Relaxed structures: ScInSi2O7

In ScInSi2O7, one In atom in 4 was replaced by Mg, Zn or Cd. All runs used one cell of 44 atoms, in which the atoms and the lattice relaxed.

Mg substituting for In in ScInSi2O7 (C2), 1 in 4, spin-polarized, relaxed in r2SCAN:
{"group": "C2", "cell": {"a": 12.59, "b": 8.586, "c": 10.193, "beta": 110.97}, "sites": [["In", "2b", 0, 0.944, 0.5], ["In", "4c", 0.2495, 0.9432, 0.2499], ["Mg", "2a", 0, 0.4423, 0], ["O", "4c", 0.0174, 0.2519, 0.8761], ["O", "4c", 0.0177, 0.7486, 0.375], ["O", "4c", 0.0608, 0.9074, 0.1682], ["O", "4c", 0.0608, 0.4074, 0.6673], ["O", "4c", 0.0649, 0.594, 0.1699], ["O", "4c", 0.0692, 0.0945, 0.6743], ["O", "4c", 0.1237, 0.2394, 0.3727], ["O", "4c", 0.1263, 0.7467, 0.8742], ["O", "4c", 0.182, 0.0959, 0.0766], ["O", "4c", 0.1828, 0.5952, 0.5766], ["O", "4c", 0.186, 0.4083, 0.0786], ["O", "4c", 0.1915, 0.9076, 0.5829], ["O", "4c", 0.2312, 0.2482, 0.8745], ["O", "4c", 0.2349, 0.7485, 0.3759], ["Sc", "2a", 0, 0.0634, 0], ["Sc", "2b", 0, 0.5621, 0.5], ["Sc", "4c", 0.2438, 0.5576, 0.245], ["Si", "4c", 0.0091, 0.7479, 0.2108], ["Si", "4c", 0.0118, 0.2494, 0.7139], ["Si", "4c", 0.2392, 0.2525, 0.0381], ["Si", "4c", 0.2415, 0.7498, 0.5381]]}

Mg substituting for In in ScInSi2O7 (C2), 1 in 4, spin-polarized, relaxed in PBE:
{"group": "C2", "cell": {"a": 12.719, "b": 8.679, "c": 10.279, "beta": 111.07}, "sites": [["In", "2b", 0, 0.9445, 0.5], ["In", "4c", 0.2493, 0.9431, 0.2497], ["Mg", "2a", 0, 0.4414, 0], ["O", "4c", 0.0177, 0.2521, 0.8762], ["O", "4c", 0.0181, 0.7482, 0.3749], ["O", "4c", 0.0597, 0.9078, 0.1668], ["O", "4c", 0.0599, 0.4075, 0.6664], ["O", "4c", 0.0657, 0.5945, 0.1692], ["O", "4c", 0.0698, 0.0953, 0.6745], ["O", "4c", 0.1237, 0.2383, 0.3736], ["O", "4c", 0.1259, 0.7438, 0.8737], ["O", "4c", 0.1816, 0.0964, 0.0769], ["O", "4c", 0.1822, 0.5958, 0.5768], ["O", "4c", 0.1878, 0.4083, 0.0806], ["O", "4c", 0.1923, 0.9078, 0.5844], ["O", "4c", 0.2319, 0.2479, 0.8751], ["O", "4c", 0.2336, 0.7484, 0.3757], ["Sc", "2a", 0, 0.0658, 0], ["Sc", "2b", 0, 0.5619, 0.5], ["Sc", "4c", 0.2438, 0.5582, 0.2447], ["Si", "4c", 0.0096, 0.748, 0.2101], ["Si", "4c", 0.0115, 0.2495, 0.714], ["Si", "4c", 0.2395, 0.2523, 0.0389], ["Si", "4c", 0.2414, 0.75, 0.5388]]}

Zn substituting for In in ScInSi2O7 (C2), 1 in 4, spin-polarized, relaxed in r2SCAN:
{"group": "C2", "cell": {"a": 12.638, "b": 8.559, "c": 10.174, "beta": 110.86}, "sites": [["In", "2b", 0, 0.9436, 0.5], ["In", "4c", 0.2494, 0.9434, 0.2498], ["O", "4c", 0.0166, 0.7474, 0.3732], ["O", "4c", 0.0206, 0.2553, 0.8793], ["O", "4c", 0.0594, 0.9054, 0.1665], ["O", "4c", 0.0611, 0.4089, 0.6672], ["O", "4c", 0.0657, 0.0959, 0.675], ["O", "4c", 0.0672, 0.5906, 0.1694], ["O", "4c", 0.125, 0.7341, 0.8777], ["O", "4c", 0.1253, 0.2476, 0.3699], ["O", "4c", 0.1809, 0.0955, 0.0763], ["O", "4c", 0.1833, 0.5963, 0.5768], ["O", "4c", 0.188, 0.9096, 0.5795], ["O", "4c", 0.1941, 0.4078, 0.084], ["O", "4c", 0.231, 0.2485, 0.8737], ["O", "4c", 0.2348, 0.7482, 0.3754], ["Sc", "2a", 0, 0.0639, 0], ["Sc", "2b", 0, 0.5628, 0.5], ["Sc", "4c", 0.2476, 0.5581, 0.2468], ["Si", "4c", 0.0089, 0.7449, 0.2093], ["Si", "4c", 0.0098, 0.2532, 0.7144], ["Si", "4c", 0.2408, 0.25, 0.0381], ["Si", "4c", 0.2409, 0.7517, 0.5378], ["Zn", "2a", 0, 0.4446, 0]]}

Zn substituting for In in ScInSi2O7 (C2), 1 in 4, spin-polarized, relaxed in PBE:
{"group": "C2", "cell": {"a": 12.77, "b": 8.664, "c": 10.264, "beta": 111.02}, "sites": [["In", "2b", 0, 0.944, 0.5], ["In", "4c", 0.2492, 0.9433, 0.2495], ["O", "4c", 0.0173, 0.7472, 0.3733], ["O", "4c", 0.0197, 0.2547, 0.8782], ["O", "4c", 0.0584, 0.9063, 0.1653], ["O", "4c", 0.0602, 0.4089, 0.666], ["O", "4c", 0.0667, 0.0968, 0.6744], ["O", "4c", 0.0689, 0.592, 0.1697], ["O", "4c", 0.1241, 0.7313, 0.8774], ["O", "4c", 0.1251, 0.2457, 0.3716], ["O", "4c", 0.1807, 0.0961, 0.0767], ["O", "4c", 0.1827, 0.597, 0.5773], ["O", "4c", 0.1892, 0.9097, 0.5811], ["O", "4c", 0.1967, 0.4074, 0.0862], ["O", "4c", 0.2312, 0.2482, 0.8742], ["O", "4c", 0.2338, 0.7483, 0.3755], ["Sc", "2a", 0, 0.0663, 0], ["Sc", "2b", 0, 0.563, 0.5], ["Sc", "4c", 0.2476, 0.5585, 0.2462], ["Si", "4c", 0.0099, 0.7453, 0.2089], ["Si", "4c", 0.01, 0.2529, 0.714], ["Si", "4c", 0.2408, 0.7517, 0.5386], ["Si", "4c", 0.2417, 0.2495, 0.0392], ["Zn", "2a", 0, 0.4452, 0]]}

Cd substituting for In in ScInSi2O7 (C2), 1 in 4, spin-polarized, relaxed in r2SCAN:
{"group": "C2", "cell": {"a": 12.651, "b": 8.609, "c": 10.223, "beta": 110.44}, "sites": [["Cd", "2a", 0, 0.4517, 0], ["In", "2b", 0, 0.9437, 0.5], ["In", "4c", 0.2496, 0.4445, 0.7498], ["O", "4c", 0.0133, 0.75, 0.3726], ["O", "4c", 0.0222, 0.2466, 0.8767], ["O", "4c", 0.0588, 0.9058, 0.1671], ["O", "4c", 0.0599, 0.4099, 0.6672], ["O", "4c", 0.0637, 0.099, 0.6698], ["O", "4c", 0.0791, 0.5944, 0.1861], ["O", "4c", 0.1183, 0.7154, 0.8846], ["O", "4c", 0.1264, 0.2508, 0.3674], ["O", "4c", 0.1825, 0.0965, 0.0785], ["O", "4c", 0.1827, 0.5991, 0.5768], ["O", "4c", 0.1863, 0.9115, 0.5764], ["O", "4c", 0.2099, 0.4044, 0.0946], ["O", "4c", 0.2316, 0.2497, 0.8743], ["O", "4c", 0.2382, 0.7522, 0.3784], ["Sc", "2a", 0, 0.0628, 0], ["Sc", "2b", 0, 0.5642, 0.5], ["Sc", "4c", 0.2461, 0.06, 0.7485], ["Si", "4c", 0.0085, 0.2536, 0.7123], ["Si", "4c", 0.0116, 0.7456, 0.2127], ["Si", "4c", 0.241, 0.754, 0.5386], ["Si", "4c", 0.2474, 0.2457, 0.0401]]}

Cd substituting for In in ScInSi2O7 (C2), 1 in 4, spin-polarized, relaxed in PBE:
{"group": "C2", "cell": {"a": 12.782, "b": 8.711, "c": 10.316, "beta": 110.57}, "sites": [["Cd", "2a", 0, 0.452, 0], ["In", "2b", 0, 0.9435, 0.5], ["In", "4c", 0.2496, 0.4443, 0.7499], ["O", "4c", 0.0141, 0.7497, 0.3729], ["O", "4c", 0.0215, 0.2455, 0.8756], ["O", "4c", 0.0582, 0.9065, 0.166], ["O", "4c", 0.0588, 0.4096, 0.6657], ["O", "4c", 0.0648, 0.0993, 0.6694], ["O", "4c", 0.0799, 0.5958, 0.1859], ["O", "4c", 0.1179, 0.7154, 0.8841], ["O", "4c", 0.1261, 0.2482, 0.3685], ["O", "4c", 0.1821, 0.5995, 0.5769], ["O", "4c", 0.1825, 0.0974, 0.0789], ["O", "4c", 0.1877, 0.9111, 0.5784], ["O", "4c", 0.2113, 0.4046, 0.096], ["O", "4c", 0.2315, 0.2493, 0.8749], ["O", "4c", 0.2379, 0.7521, 0.3786], ["Sc", "2a", 0, 0.0645, 0], ["Sc", "2b", 0, 0.5647, 0.5], ["Sc", "4c", 0.2466, 0.0602, 0.7491], ["Si", "4c", 0.0088, 0.2528, 0.7116], ["Si", "4c", 0.0123, 0.7462, 0.2125], ["Si", "4c", 0.241, 0.7538, 0.5393], ["Si", "4c", 0.248, 0.2461, 0.0413]]}
